Computed properties of KRbAg2O4 (Amm2)

This crystal was derived from RbAgO2 (Cmcm) by replacing 50% of the Rb by K in an ordered pattern.

Structure relaxed by r2SCAN in the program VASP. Also run on that structure: the hybrid HSE06 (VASP). Relaxed separately: PBEsol (VASP) and the machine-learned potential MACE-MPA-0.

Computing times, on virtual CPUs of a shared Intel Xeon server
Method | k-points | One run
r2SCAN (VASP) | 6×6×4 | 3.7 min on 2 CPUs
PBEsol (VASP) | 6×6×4 | 3.1 min on 1 CPU
SCAN (VASP) | 6×6×4 | 2.8 min on 4 CPUs
HSE06 (VASP) | 3×3×2 | 3.1 min on 8 CPUs
DD-r2SCANH (VASP) | 3×3×2 | 2.7 min on 8 CPUs
MACE-MPA-0 | n/a | under 1 s on 1 CPU
One run is the wall time to compute the 8-atom cell from scratch, at fixed geometry with those k-points, plus any analysis of its bands, orbitals and charges, which differs between methods. One run of DD-r2SCANH (VASP) leaves out the run for its permittivity.

Property | r2SCAN | HSE06 | PBEsol | MACE-MPA-0
Band gap (eV) | 1.30 | 2.61 | 1.04 | n/a
Formation energy (eV/atom) | −0.803 | n/a | −0.755 | −0.806
Volume per atom (Å³) | 19.98 | n/a | 19.97 | 21.23
Mean static permittivity | n/a | n/a | 6.8 | n/a
Bulk modulus (GPa) | 33 | n/a | 32 | 31
Harmonic-mean electron mass (m_e) | 1.302 | n/a | 1.262 | n/a

In r2SCAN the gap is indirect; the valence edge is mainly O p and Ag d; the conduction edge is mainly Ag d and O p. The hybrid DD-r2SCANH in the program VASP disagrees on the band gap, giving 3.54 eV.

At 0 K, PBEsol finds no imaginary vibration at the zone centre. Its r2SCAN energy of mixing from RbAgO2 and KAgO2 in the Cmcm structure is +6 meV/atom.

The crystal is orthorhombic (Amm2). Its primitive cell in extended XYZ format, in Å:
8
Lattice="2.1836 -6.1638 0 2.1836 6.1638 0 0 0 5.9377" pbc="T T T"
O 2.184 -1.344 0.026
O 2.184 1.343 5.896
O 2.184 1.343 3.011
O 2.184 -1.344 2.943
K 2.184 -3.627 4.453
Rb 2.184 3.628 1.484
Ag 2.184 -0.035 4.453
Ag 2.184 0.035 1.484

K has 6 O at 2.74 to 2.88 Å; Rb has 6 O at 2.75 to 2.88 Å; Ag has 4 O at 2.00 to 2.01 Å.